Relaxed structures: HfTi2C2N

In HfTi2C2N, every Hf atom was replaced by Nb or Ta. Each began in the structure of HfTi2C2N, and the atoms and the lattice relaxed within its symmetry.

HfTi2C2N (P3m1), relaxed in LDA (VASP):
{"group": "P3m1", "cell": {"a": 3.081, "c": 7.504}, "sites": [["C", "1a", 0, 0, 0.4914], ["C", "1c", "2/3", "1/3", 0.1634], ["Hf", "1c", "2/3", "1/3", 0.6648], ["N", "1b", "1/3", "2/3", 0.8426], ["Ti", "1a", 0, 0, 0.0103], ["Ti", "1b", "1/3", "2/3", 0.3275]]}

HfTi2C2N (P3m1), relaxed in vdW-DF3-opt2 (Quantum ESPRESSO):
{"group": "P3m1", "cell": {"a": 3.116, "c": 7.593}, "sites": [["C", "1a", 0, 0, 0.4916], ["C", "1c", "2/3", "1/3", 0.1633], ["Hf", "1c", "2/3", "1/3", 0.664], ["N", "1b", "1/3", "2/3", 0.8427], ["Ti", "1a", 0, 0, 0.0109], ["Ti", "1b", "1/3", "2/3", 0.3275]]}

HfTi2C2N (P3m1), relaxed in SCAN (VASP):
{"group": "P3m1", "cell": {"a": 3.115, "c": 7.591}, "sites": [["C", "1a", 0, 0, 0.4938], ["C", "1c", "2/3", "1/3", 0.1631], ["Hf", "1c", "2/3", "1/3", 0.6635], ["N", "1b", "1/3", "2/3", 0.8407], ["Ti", "1a", 0, 0, 0.0108], ["Ti", "1b", "1/3", "2/3", 0.3282]]}

NbTi2C2N (P3m1), relaxed in PBEsol (our DFT code):
{"group": "P3m1", "cell": {"a": 3.062, "c": 7.474}, "sites": [["C", "1a", 0, 0, 0.4946], ["C", "1c", "2/3", "1/3", 0.1628], ["N", "1b", "1/3", "2/3", 0.8403], ["Nb", "1c", "2/3", "1/3", 0.6625], ["Ti", "1a", 0, 0, 0.0075], ["Ti", "1b", "1/3", "2/3", 0.3322]]}

NbTi2C2N (P3m1), relaxed in LDA (VASP):
{"group": "P3m1", "cell": {"a": 3.044, "c": 7.428}, "sites": [["C", "1a", 0, 0, 0.4944], ["C", "1c", "2/3", "1/3", 0.163], ["N", "1b", "1/3", "2/3", 0.8405], ["Nb", "1c", "2/3", "1/3", 0.6632], ["Ti", "1a", 0, 0, 0.0071], ["Ti", "1b", "1/3", "2/3", 0.3318]]}

NbTi2C2N (P3m1), relaxed in vdW-DF3-opt2 (Quantum ESPRESSO):
{"group": "P3m1", "cell": {"a": 3.077, "c": 7.518}, "sites": [["C", "1a", 0, 0, 0.4942], ["C", "1c", "2/3", "1/3", 0.1626], ["N", "1b", "1/3", "2/3", 0.841], ["Nb", "1c", "2/3", "1/3", 0.6621], ["Ti", "1a", 0, 0, 0.0078], ["Ti", "1b", "1/3", "2/3", 0.3324]]}

NbTi2C2N (P3m1), relaxed in SCAN (VASP):
{"group": "P3m1", "cell": {"a": 3.083, "c": 7.52}, "sites": [["C", "1a", 0, 0, 0.4953], ["C", "1c", "2/3", "1/3", 0.1618], ["N", "1b", "1/3", "2/3", 0.8399], ["Nb", "1c", "2/3", "1/3", 0.6607], ["Ti", "1a", 0, 0, 0.009], ["Ti", "1b", "1/3", "2/3", 0.3333]]}

TaTi2C2N (P3m1), relaxed in PBEsol (our DFT code):
{"group": "P3m1", "cell": {"a": 3.066, "c": 7.457}, "sites": [["C", "1a", 0, 0, 0.497], ["C", "1c", "2/3", "1/3", 0.1628], ["N", "1b", "1/3", "2/3", 0.8367], ["Ta", "1c", "2/3", "1/3", 0.6614], ["Ti", "1a", 0, 0, 0.0102], ["Ti", "1b", "1/3", "2/3", 0.3318]]}

TaTi2C2N (P3m1), relaxed in LDA (VASP):
{"group": "P3m1", "cell": {"a": 3.049, "c": 7.415}, "sites": [["C", "1a", 0, 0, 0.4963], ["C", "1c", "2/3", "1/3", 0.163], ["N", "1b", "1/3", "2/3", 0.8377], ["Ta", "1c", "2/3", "1/3", 0.6621], ["Ti", "1a", 0, 0, 0.0095], ["Ti", "1b", "1/3", "2/3", 0.3315]]}

TaTi2C2N (P3m1), relaxed in vdW-DF3-opt2 (Quantum ESPRESSO):
{"group": "P3m1", "cell": {"a": 3.081, "c": 7.495}, "sites": [["C", "1a", 0, 0, 0.4972], ["C", "1c", "2/3", "1/3", 0.1626], ["N", "1b", "1/3", "2/3", 0.8367], ["Ta", "1c", "2/3", "1/3", 0.6609], ["Ti", "1a", 0, 0, 0.0107], ["Ti", "1b", "1/3", "2/3", 0.3319]]}

TaTi2C2N (P3m1), relaxed in SCAN (VASP):
{"group": "P3m1", "cell": {"a": 3.084, "c": 7.496}, "sites": [["C", "1a", 0, 0, 0.4987], ["C", "1c", "2/3", "1/3", 0.1618], ["N", "1b", "1/3", "2/3", 0.8354], ["Ta", "1c", "2/3", "1/3", 0.659], ["Ti", "1a", 0, 0, 0.0121], ["Ti", "1b", "1/3", "2/3", 0.3329]]}

NbTi2C2N (P3m1), held on the lattice of HfTi2C2N, relaxed in r2SCAN (our DFT code):
{"group": "P3m1", "cell": {"a": 3.123, "c": 7.613}, "sites": [["C", "1a", 0, 0, 0.4963], ["C", "1c", "2/3", "1/3", 0.1611], ["N", "1b", "1/3", "2/3", 0.8382], ["Nb", "1c", "2/3", "1/3", 0.6597], ["Ti", "1a", 0, 0, 0.0109], ["Ti", "1b", "1/3", "2/3", 0.3339]]}

NbTi2C2N (P3m1), held on the lattice of HfTi2C2N, relaxed in PBEsol (our DFT code):
{"group": "P3m1", "cell": {"a": 3.101, "c": 7.557}, "sites": [["C", "1a", 0, 0, 0.4956], ["C", "1c", "2/3", "1/3", 0.1624], ["N", "1b", "1/3", "2/3", 0.8391], ["Nb", "1c", "2/3", "1/3", 0.6615], ["Ti", "1a", 0, 0, 0.0086], ["Ti", "1b", "1/3", "2/3", 0.3328]]}

NbTi2C2N (P3m1), held on the lattice of HfTi2C2N, relaxed in LDA (VASP):
{"group": "P3m1", "cell": {"a": 3.081, "c": 7.504}, "sites": [["C", "1a", 0, 0, 0.4953], ["C", "1c", "2/3", "1/3", 0.1626], ["N", "1b", "1/3", "2/3", 0.8394], ["Nb", "1c", "2/3", "1/3", 0.6623], ["Ti", "1a", 0, 0, 0.008], ["Ti", "1b", "1/3", "2/3", 0.3324]]}

NbTi2C2N (P3m1), held on the lattice of HfTi2C2N, relaxed in vdW-DF3-opt2 (Quantum ESPRESSO):
{"group": "P3m1", "cell": {"a": 3.116, "c": 7.592}, "sites": [["C", "1a", 0, 0, 0.4951], ["C", "1c", "2/3", "1/3", 0.1621], ["N", "1b", "1/3", "2/3", 0.8398], ["Nb", "1c", "2/3", "1/3", 0.6611], ["Ti", "1a", 0, 0, 0.0089], ["Ti", "1b", "1/3", "2/3", 0.3331]]}

NbTi2C2N (P3m1), held on the lattice of HfTi2C2N, relaxed in SCAN (VASP):
{"group": "P3m1", "cell": {"a": 3.115, "c": 7.591}, "sites": [["C", "1a", 0, 0, 0.4964], ["C", "1c", "2/3", "1/3", 0.1613], ["N", "1b", "1/3", "2/3", 0.839], ["Nb", "1c", "2/3", "1/3", 0.66], ["Ti", "1a", 0, 0, 0.0096], ["Ti", "1b", "1/3", "2/3", 0.3337]]}
